Relaxed structures: Ga5NAs4

In Ga5NAs4, every Ga atom was replaced by B, Al or In. Each began in the structure of Ga5NAs4, and the atoms and the lattice relaxed within its symmetry.

Ga5NAs4 (Imm2), relaxed in HSE06:
{"group": "Imm2", "cell": {"a": 3.856, "b": 19.401, "c": 5.387}, "sites": [["As", "4d", 0, 0.0925, 0.7535], ["As", "4d", 0, 0.3081, 0.7478], ["Ga", "2a", 0, 0, 0.0672], ["Ga", "4d", 0, 0.2012, 0.9816], ["Ga", "4d", 0, 0.4186, 0.9787], ["N", "2b", 0, 0.5, 0.7597]]}

B5NAs4 (Imm2), unstable to distortion according to a learned potential, relaxed in PBEsol:
{"group": "Imm2", "cell": {"a": 3.238, "b": 16.16, "c": 4.53}, "sites": [["As", "4d", 0, 0.0923, 0.248], ["As", "4d", 0, 0.3071, 0.2552], ["B", "2a", 0, 0, 0.9304], ["B", "4d", 0, 0.2004, 0.0172], ["B", "4d", 0, 0.4203, 0.0259], ["N", "2b", 0, 0.5, 0.227]]}

B5NAs4 (Imm2), unstable to distortion according to a learned potential, relaxed in HSE06:
{"group": "Imm2", "cell": {"a": 3.24, "b": 16.156, "c": 4.534}, "sites": [["As", "4d", 0, 0.0924, 0.248], ["As", "4d", 0, 0.307, 0.2555], ["B", "2a", 0, 0, 0.9316], ["B", "4d", 0, 0.2004, 0.0167], ["B", "4d", 0, 0.4203, 0.0255], ["N", "2b", 0, 0.5, 0.2269]]}

Al5NAs4 (Imm2), relaxed in PBEsol:
{"group": "Imm2", "cell": {"a": 3.819, "b": 19.416, "c": 5.305}, "sites": [["Al", "2a", 0, 0, 0.9191], ["Al", "4d", 0, 0.2008, 0.0241], ["Al", "4d", 0, 0.4207, 0.0259], ["As", "4d", 0, 0.0906, 0.2451], ["As", "4d", 0, 0.3095, 0.2503], ["N", "2b", 0, 0.5, 0.2403]]}

Al5NAs4 (Imm2), relaxed in HSE06:
{"group": "Imm2", "cell": {"a": 3.823, "b": 19.393, "c": 5.324}, "sites": [["Al", "2a", 0, 0, 0.9226], ["Al", "4d", 0, 0.2007, 0.0224], ["Al", "4d", 0, 0.4205, 0.0258], ["As", "4d", 0, 0.0909, 0.2458], ["As", "4d", 0, 0.3091, 0.2507], ["N", "2b", 0, 0.5, 0.2382]]}

In5NAs4 (Imm2), relaxed in PBEsol:
{"group": "Imm2", "cell": {"a": 4.134, "b": 20.916, "c": 5.8}, "sites": [["As", "4d", 0, 0.0921, 0.244], ["As", "4d", 0, 0.3082, 0.2526], ["In", "2a", 0, 0, 0.9303], ["In", "4d", 0, 0.2013, 0.0223], ["In", "4d", 0, 0.417, 0.0183], ["N", "2b", 0, 0.5, 0.2455]]}

In5NAs4 (Imm2), relaxed in HSE06:
{"group": "Imm2", "cell": {"a": 4.147, "b": 20.964, "c": 5.821}, "sites": [["As", "4d", 0, 0.0922, 0.2446], ["As", "4d", 0, 0.3078, 0.2525], ["In", "2a", 0, 0, 0.9324], ["In", "4d", 0, 0.2011, 0.0209], ["In", "4d", 0, 0.4168, 0.0188], ["N", "2b", 0, 0.5, 0.2439]]}

Al5NAs4 (Imm2), held on the lattice of Ga5NAs4, relaxed in r2SCAN:
{"group": "Imm2", "cell": {"a": 3.852, "b": 19.362, "c": 5.375}, "sites": [["Al", "2a", 0, 0, 0.0746], ["Al", "4d", 0, 0.2006, 0.9798], ["Al", "4d", 0, 0.4201, 0.9748], ["As", "4d", 0, 0.0913, 0.7529], ["As", "4d", 0, 0.3087, 0.7485], ["N", "2b", 0, 0.5, 0.7635]]}

Al5NAs4 (Imm2), held on the lattice of Ga5NAs4, relaxed in PBEsol:
{"group": "Imm2", "cell": {"a": 3.843, "b": 19.348, "c": 5.363}, "sites": [["Al", "2a", 0, 0, 0.0799], ["Al", "4d", 0, 0.2007, 0.9775], ["Al", "4d", 0, 0.4205, 0.9749], ["As", "4d", 0, 0.0907, 0.7538], ["As", "4d", 0, 0.3093, 0.7484], ["N", "2b", 0, 0.5, 0.7609]]}

Al5NAs4 (Imm2), held on the lattice of Ga5NAs4, relaxed in HSE06:
{"group": "Imm2", "cell": {"a": 3.856, "b": 19.401, "c": 5.387}, "sites": [["Al", "2a", 0, 0, 0.9242], ["Al", "4d", 0, 0.2006, 0.0208], ["Al", "4d", 0, 0.4204, 0.0253], ["As", "4d", 0, 0.0911, 0.2468], ["As", "4d", 0, 0.3089, 0.2517], ["N", "2b", 0, 0.5, 0.2365]]}
